Relaxed structures: Sb2Te

In Sb2Te, every Sb atom was replaced by As or Bi. Each began in the structure of Sb2Te, and the atoms and the lattice relaxed within its symmetry.

Sb2Te (P4/nmm), unstable to distortion according to a learned potential, relaxed in PBE+D3(BJ) (VASP):
{"group": "P4/nmm", "origin": 2, "cell": {"a": 3.716, "c": 12.083}, "sites": [["Sb", "2c", 0.25, 0.25, 0.2592], ["Sb", "2c", 0.25, 0.25, 0.9343], ["Te", "2c", 0.25, 0.25, 0.6103]]}

As2Te (P4/nmm), unstable to distortion according to a learned potential, relaxed in PBE+D3(BJ) (VASP):
{"group": "P4/nmm", "origin": 2, "cell": {"a": 3.904, "c": 9.624}, "sites": [["As", "2c", 0.25, 0.25, 0.0115], ["As", "2c", 0.25, 0.25, 0.2708], ["Te", "2c", 0.25, 0.25, 0.6584]]}

Bi2Te (P4/nmm), unstable to distortion according to a learned potential, relaxed in PBE+D3(BJ) (VASP):
{"group": "P4/nmm", "origin": 2, "cell": {"a": 3.919, "c": 11.695}, "sites": [["Bi", "2c", 0.25, 0.25, 0.264], ["Bi", "2c", 0.25, 0.25, 0.9227], ["Te", "2c", 0.25, 0.25, 0.6002]]}

Bi2Te (P4/nmm), held on the lattice of Sb2Te, relaxed in PBE+D3(BJ) (VASP):
{"group": "P4/nmm", "origin": 2, "cell": {"a": 3.717, "c": 12.074}, "sites": [["Bi", "2c", 0.25, 0.25, 0.2627], ["Bi", "2c", 0.25, 0.25, 0.9189], ["Te", "2c", 0.25, 0.25, 0.5922]]}
